Relaxed structures: TiW2MoAl12

One point defect at a time was put into TiW2MoAl12: Al vacancy (site 1 of 8); W vacancy (site 2 of 2); Mo-on-W antisite (site 2 of 2). The perfect cell has 32 atoms. Its lattice was held, and the atoms relaxed.

A neutral Al vacancy (site 1 of 8) in TiW2MoAl12 (Pmm2), 32-atom cell, relaxed in r2SCAN:
{"group": "Amm2", "cell": {"a": 8.328, "b": 7.53, "c": 15.323}, "sites": [["Al", "2a", 0, 0, 0.126], ["Al", "2a", 0, 0, 0.6233], ["Al", "2a", 0, 0, 0.8753], ["Al", "4c", 0.2427, 0, 0.2512], ["Al", "4c", 0.2438, 0, 0.4991], ["Al", "4c", 0.2502, 0, 0.7505], ["Al", "4c", 0.2507, 0, 0.9994], ["Al", "4e", 0.5, 0.2483, 0.2502], ["Al", "4e", 0.5, 0.2485, 0.4998], ["Al", "8f", 0.2415, 0.2451, 0.3749], ["Al", "8f", 0.2531, 0.2499, 0.1252], ["Mo", "4d", 0, 0.2453, 0.0005], ["Ti", "2b", 0.5, 0, 0.1244], ["Ti", "2b", 0.5, 0, 0.6255], ["W", "2b", 0.5, 0, 0.375], ["W", "2b", 0.5, 0, 0.8749], ["W", "4d", 0, 0.2458, 0.7494]]}

A neutral Al vacancy (site 1 of 8) in TiW2MoAl12 (Pmm2), 32-atom cell, relaxed in PBEsol:
{"group": "Amm2", "cell": {"a": 8.325, "b": 7.536, "c": 15.271}, "sites": [["Al", "2a", 0, 0, 0.1258], ["Al", "2a", 0, 0, 0.6233], ["Al", "2a", 0, 0, 0.8754], ["Al", "4c", 0.2423, 0, 0.2515], ["Al", "4c", 0.2431, 0, 0.4987], ["Al", "4c", 0.2504, 0, 0.7507], ["Al", "4c", 0.2507, 0, 0.9992], ["Al", "4e", 0.5, 0.2482, 0.2502], ["Al", "4e", 0.5, 0.2483, 0.4999], ["Al", "8f", 0.241, 0.2447, 0.3749], ["Al", "8f", 0.2528, 0.2499, 0.1251], ["Mo", "4d", 0, 0.2455, 0.0003], ["Ti", "2b", 0.5, 0, 0.1244], ["Ti", "2b", 0.5, 0, 0.6255], ["W", "2b", 0.5, 0, 0.3751], ["W", "2b", 0.5, 0, 0.8749], ["W", "4d", 0, 0.2461, 0.7496]]}

A neutral W vacancy (site 2 of 2) in TiW2MoAl12 (Pmm2), 32-atom cell, relaxed in r2SCAN:
{"group": "Amm2", "cell": {"a": 8.328, "b": 7.53, "c": 15.323}, "sites": [["Al", "2b", 0.5, 0, 0.2507], ["Al", "2b", 0.5, 0, 0.5015], ["Al", "2b", 0.5, 0, 0.7487], ["Al", "2b", 0.5, 0, 0.9986], ["Al", "4c", 0.248, 0, 0.1256], ["Al", "4c", 0.2494, 0, 0.8743], ["Al", "4c", 0.2516, 0, 0.3741], ["Al", "4c", 0.2519, 0, 0.6249], ["Al", "4d", 0, 0.2342, 0.6193], ["Al", "4d", 0, 0.2457, 0.378], ["Al", "8f", 0.2489, 0.2496, 0.7494], ["Al", "8f", 0.2491, 0.2486, 0.001], ["Mo", "2a", 0, 0, 0.2485], ["Mo", "2a", 0, 0, 0.7472], ["Ti", "4e", 0.5, 0.2489, 0.3745], ["W", "2a", 0, 0, 0.0055], ["W", "4e", 0.5, 0.2415, 0.125]]}

A neutral W vacancy (site 2 of 2) in TiW2MoAl12 (Pmm2), 32-atom cell, relaxed in PBEsol:
{"group": "Amm2", "cell": {"a": 8.325, "b": 7.536, "c": 15.271}, "sites": [["Al", "2b", 0.5, 0, 0.2513], ["Al", "2b", 0.5, 0, 0.5019], ["Al", "2b", 0.5, 0, 0.7481], ["Al", "2b", 0.5, 0, 0.9979], ["Al", "4c", 0.2474, 0, 0.1258], ["Al", "4c", 0.2491, 0, 0.8739], ["Al", "4c", 0.2516, 0, 0.3744], ["Al", "4c", 0.2526, 0, 0.625], ["Al", "4d", 0, 0.2332, 0.619], ["Al", "4d", 0, 0.2452, 0.3784], ["Al", "8f", 0.2487, 0.2499, 0.7494], ["Al", "8f", 0.2498, 0.248, 0.0009], ["Mo", "2a", 0, 0, 0.2486], ["Mo", "2a", 0, 0, 0.7472], ["Ti", "4e", 0.5, 0.2488, 0.3745], ["W", "2a", 0, 0, 0.0057], ["W", "4e", 0.5, 0.2393, 0.125]]}

A neutral Mo-on-W antisite (site 2 of 2) in TiW2MoAl12 (Pmm2), 32-atom cell, relaxed in r2SCAN:
32
Lattice="-7.5305 0 0 0 -8.3284 0 3.7652 0 7.6615" pbc="T T T"
Al -5.657 -6.25 0.004
Al -1.873 -6.25 0.004
Al -5.657 -2.078 0.004
Al -1.873 -2.078 0.004
Mo -3.765 0 0.048
W 0 0 0.142
Al -3.765 -6.235 1.902
Al 0 -6.238 1.927
W -5.654 -4.164 1.915
W -1.876 -4.164 1.915
Al -3.765 -2.093 1.902
Al 0 -2.09 1.927
Al -5.649 0 1.918
Al -1.882 0 1.918
Mo -3.765 0 3.657
Al -5.64 -6.25 3.828
Al -1.891 -6.25 3.828
Al -3.765 -4.164 3.836
Al 0 -4.164 3.848
Al -5.64 -2.078 3.828
Al -1.891 -2.078 3.828
Mo 0 0 3.794
Al -3.765 -6.263 5.745
Al 0 -6.245 5.75
Ti -1.89 -4.164 5.749
Ti 1.89 -4.164 5.749
Al -3.765 -2.066 5.745
Al 0 -2.084 5.75
Al -1.973 0 5.746
Al 1.973 0 5.746
Al -3.765 -4.164 7.654
Al 0 -4.164 7.651

A neutral Mo-on-W antisite (site 2 of 2) in TiW2MoAl12 (Pmm2), 32-atom cell, relaxed in PBEsol:
32
Lattice="-7.5355 0 0 0 -8.3248 0 3.7678 0 7.6356" pbc="T T T"
Al -5.656 -6.248 0.005
Al -1.88 -6.248 0.005
Al -3.768 -4.162 0.002
Al -5.656 -2.077 0.005
Al -1.88 -2.077 0.005
Mo -3.768 0 0.101
W 0 0 0.089
Al -3.768 -6.232 1.906
Al 0 -6.242 1.91
W -5.68 -4.162 1.908
W -1.856 -4.162 1.908
Al -3.768 -2.093 1.906
Al 0 -2.083 1.91
Al -5.654 0 1.91
Al -1.881 0 1.91
Mo -3.768 0 3.69
Mo 0 0 3.737
Al -1.882 -6.247 3.814
Al 1.882 -6.247 3.814
Al -3.768 -4.162 3.815
Al 0 -4.162 3.839
Al -1.882 -2.078 3.814
Al 1.882 -2.078 3.814
Al -3.768 -6.252 5.722
Al 0 -6.249 5.734
Ti -1.885 -4.162 5.729
Ti 1.885 -4.162 5.729
Al -3.768 -2.072 5.722
Al 0 -2.076 5.734
Al -1.901 0 5.728
Al 1.901 0 5.728
Al -3.768 -4.162 7.618
